Computed properties of Sc4In3AlN8 (Pm)

The starting structure is that of ScN (Fm-3m), with 3/8 of the Sc replaced by In and 1/8 of the Sc replaced by Al in one ordered arrangement.

How was it computed?
VASP relaxed the cell in r2SCAN, with PBE PAW potentials (N, Al, Sc_sv, In_d), a 520 eV cutoff, Gaussian smearing of 0.02 eV. That geometry also served for the hybrid PBE0 (VASP). A copy was also relaxed with PBEsol (VASP).

Computing times, on virtual CPUs of a shared Intel Xeon server
Method | k-points | One run
r2SCAN (VASP) | 4×8×2 | not given
r2SCAN (GPAW) | 4×8×2 | 76 min on 8 CPUs
PBEsol (VASP) | 4×8×2 | not given
mBJ (VASP) | 4×8×2 | not given
PBE0 (VASP) | 3×4×1 | not given
One run is the wall time to compute the 16-atom cell from scratch, at fixed geometry with those k-points, plus any analysis of its bands, orbitals and charges, which differs between methods.

The PBE0 k-mesh misses a band edge, which was reached by a step of 0.14 eV along the r2SCAN bands.

Where are the atoms?
The crystal is monoclinic (Pm). Its primitive cell in extended XYZ format, in Å:
16
Lattice="5.5343 0 0.0074 0 3.2005 0 -1.8308 0 10.4241" pbc="T T T"
N 1.851 0 9.143
N 0.876 1.6 6.462
N 0.062 0 3.831
N 4.68 1.6 1.445
N -0.877 1.6 9.089
N 3.743 0 6.421
N 2.72 1.6 3.883
N 1.769 0 1.484
Al 0.92 1.6 2.667
Sc 1.841 0 5.149
Sc 0.003 0 7.799
Sc -0.902 1.6 5.157
Sc 3.695 0 2.61
In 0.012 0 0.049
In 2.776 1.6 7.765
In 2.756 1.6 0.066

What does the calculation predict?
Band gap (eV): r2SCAN gives 1.55, PBE0 gives 2.98, PBEsol gives 1.09
Formation energy (eV/atom): r2SCAN gives −1.199, PBEsol gives −1.093
Volume per atom (Å³): r2SCAN gives 11.54, PBEsol gives 11.38
Harmonic-mean electron mass (m_e): r2SCAN gives 0.462, PBEsol gives 0.416

In r2SCAN the gap is indirect; the valence edge is mainly N p; the conduction edge is mainly Sc d. mBJ in the program VASP disagrees on the harmonic-mean electron mass, giving 0.613 m_e.

What is known of its stability?
At 0 K, the machine-learned potential MACE-MPA-0 finds no imaginary vibration in a supercell of 32 atoms.